Relaxed structures: CoCuInBi

In CoCuInBi, a fraction x of the Bi atoms was replaced by Sb. Every composition used one cell of 8 atoms with 2 of these sites, and the atoms and the lattice relaxed.

CoCuInBi (Pmn21), relaxed in PBEsol (our DFT code):
{"group": "Pmn2_1", "cell": {"a": 3.974, "b": 6.635, "c": 5.273}, "sites": [["Bi", "2a", 0, 0.9249, 0.3758], ["Co", "2a", 0, 0.7725, 0.8651], ["Cu", "2a", 0, 0.3179, 0.6274], ["In", "2a", 0, 0.4224, 0.1316]]}

CoCuInBi (Pmn21), relaxed in vdW-DF3-opt2 (Quantum ESPRESSO):
{"group": "Pmn2_1", "cell": {"a": 3.986, "b": 6.705, "c": 5.312}, "sites": [["Bi", "2a", 0, 0.9256, 0.3764], ["Co", "2a", 0, 0.7722, 0.8653], ["Cu", "2a", 0, 0.3193, 0.6272], ["In", "2a", 0, 0.4219, 0.1311]]}

CoCuInBi (Pmn21), relaxed in LDA (VASP):
{"group": "Pmn2_1", "cell": {"a": 3.933, "b": 6.587, "c": 5.228}, "sites": [["Bi", "2a", 0, 0.925, 0.3756], ["Co", "2a", 0, 0.7717, 0.8653], ["Cu", "2a", 0, 0.3199, 0.6274], ["In", "2a", 0, 0.4222, 0.1317]]}

CoCuInBi (Pmn21), relaxed in r2SCAN+rVV10 (our DFT code):
{"group": "Pmn2_1", "cell": {"a": 3.987, "b": 6.628, "c": 5.281}, "sites": [["Bi", "2a", 0, 0.9237, 0.376], ["Co", "2a", 0, 0.7739, 0.8639], ["Cu", "2a", 0, 0.317, 0.6275], ["In", "2a", 0, 0.4234, 0.1326]]}

CoCuInBi (Pmn21), relaxed in HSE06 (our DFT code):
{"group": "Pmn2_1", "cell": {"a": 4.006, "b": 6.606, "c": 5.322}, "sites": [["Bi", "2a", 0, 0.9263, 0.3754], ["Co", "2a", 0, 0.7816, 0.8573], ["Cu", "2a", 0, 0.3143, 0.63], ["In", "2a", 0, 0.4244, 0.1374]]}

Co2Cu2In2BiSb (Pm), relaxed in PBEsol (our DFT code):
{"group": "Pm", "cell": {"a": 5.221, "b": 3.936, "c": 6.559, "beta": 90.72}, "sites": [["Bi", "1b", 0.127, 0.5, 0.9242], ["Co", "1a", 0.1415, 0, 0.2217], ["Co", "1b", 0.6357, 0.5, 0.7924], ["Cu", "1a", 0.3762, 0, 0.6894], ["Cu", "1b", 0.8614, 0.5, 0.2962], ["In", "1a", 0.8683, 0, 0.5741], ["In", "1b", 0.3681, 0.5, 0.4248], ["Sb", "1a", 0.6218, 0, 0.0772]]}

Co2Cu2In2BiSb (Pm), relaxed in vdW-DF3-opt2 (Quantum ESPRESSO):
{"group": "Pm", "cell": {"a": 5.263, "b": 3.944, "c": 6.639, "beta": 90.57}, "sites": [["Bi", "1b", 0.1259, 0.5, 0.9247], ["Co", "1a", 0.1415, 0, 0.222], ["Co", "1b", 0.635, 0.5, 0.7911], ["Cu", "1a", 0.3765, 0, 0.6869], ["Cu", "1b", 0.8623, 0.5, 0.2997], ["In", "1a", 0.8692, 0, 0.5751], ["In", "1b", 0.3683, 0.5, 0.4239], ["Sb", "1a", 0.6213, 0, 0.0766]]}

Co2Cu2In2BiSb (Pm), relaxed in LDA (VASP):
{"group": "Pm", "cell": {"a": 5.175, "b": 3.895, "c": 6.514, "beta": 90.66}, "sites": [["Bi", "1b", 0.1269, 0.5, 0.9246], ["Co", "1a", 0.1407, 0, 0.2222], ["Co", "1b", 0.6357, 0.5, 0.7908], ["Cu", "1a", 0.3764, 0, 0.6874], ["Cu", "1b", 0.8614, 0.5, 0.2992], ["In", "1a", 0.8685, 0, 0.5744], ["In", "1b", 0.368, 0.5, 0.4243], ["Sb", "1a", 0.6224, 0, 0.0772]]}

Co2Cu2In2BiSb (Pm), relaxed in r2SCAN+rVV10 (our DFT code):
{"group": "Pm", "cell": {"a": 5.229, "b": 3.955, "c": 6.546, "beta": 90.72}, "sites": [["Bi", "1b", 0.1269, 0.5, 0.9229], ["Co", "1a", 0.1429, 0, 0.2202], ["Co", "1b", 0.6366, 0.5, 0.7938], ["Cu", "1a", 0.3767, 0, 0.6905], ["Cu", "1b", 0.8612, 0.5, 0.2947], ["In", "1a", 0.8674, 0, 0.5731], ["In", "1b", 0.3668, 0.5, 0.4257], ["Sb", "1a", 0.6214, 0, 0.079]]}

Co2Cu2In2BiSb (Pm), relaxed in HSE06 (our DFT code):
{"group": "Pm", "cell": {"a": 5.282, "b": 3.976, "c": 6.513, "beta": 90.46}, "sites": [["Bi", "1b", 0.1292, 0.5, 0.9245], ["Co", "1a", 0.1509, 0, 0.2148], ["Co", "1b", 0.6427, 0.5, 0.8024], ["Cu", "1a", 0.3751, 0, 0.691], ["Cu", "1b", 0.8573, 0.5, 0.292], ["In", "1a", 0.8634, 0, 0.5732], ["In", "1b", 0.3609, 0.5, 0.4249], ["Sb", "1a", 0.6205, 0, 0.0773]]}

CoCuInSb (Pmn21), relaxed in r2SCAN (our DFT code):
{"group": "Pmn2_1", "cell": {"a": 3.949, "b": 6.489, "c": 5.187}, "sites": [["Co", "2a", 0, 0.7983, 0.8575], ["Cu", "2a", 0, 0.2887, 0.6341], ["In", "2a", 0, 0.4277, 0.1337], ["Sb", "2a", 0, 0.9205, 0.3747]]}

CoCuInSb (Pmn21), relaxed in PBEsol (our DFT code):
{"group": "Pmn2_1", "cell": {"a": 3.916, "b": 6.461, "c": 5.158}, "sites": [["Co", "2a", 0, 0.7968, 0.8582], ["Cu", "2a", 0, 0.2909, 0.6351], ["In", "2a", 0, 0.4266, 0.1327], ["Sb", "2a", 0, 0.9222, 0.374]]}

CoCuInSb (Pmn21), relaxed in vdW-DF3-opt2 (Quantum ESPRESSO):
{"group": "Pmn2_1", "cell": {"a": 3.924, "b": 6.544, "c": 5.198}, "sites": [["Co", "2a", 0, 0.796, 0.8587], ["Cu", "2a", 0, 0.2949, 0.6343], ["In", "2a", 0, 0.4256, 0.1323], ["Sb", "2a", 0, 0.9226, 0.3747]]}

CoCuInSb (Pmn21), relaxed in HSE06 (our DFT code):
{"group": "Pmn2_1", "cell": {"a": 3.96, "b": 6.408, "c": 5.223}, "sites": [["Co", "2a", 0, 0.8048, 0.8503], ["Cu", "2a", 0, 0.2889, 0.6379], ["In", "2a", 0, 0.426, 0.1389], ["Sb", "2a", 0, 0.9211, 0.3729]]}

CoCuInSb (Pmn21), relaxed in LDA (SIESTA):
{"group": "Pmn2_1", "cell": {"a": 3.891, "b": 6.438, "c": 5.146}, "sites": [["Co", "2a", 0, 0.7935, 0.8609], ["Cu", "2a", 0, 0.2938, 0.6321], ["In", "2a", 0, 0.4255, 0.1313], ["Sb", "2a", 0, 0.9206, 0.3758]]}
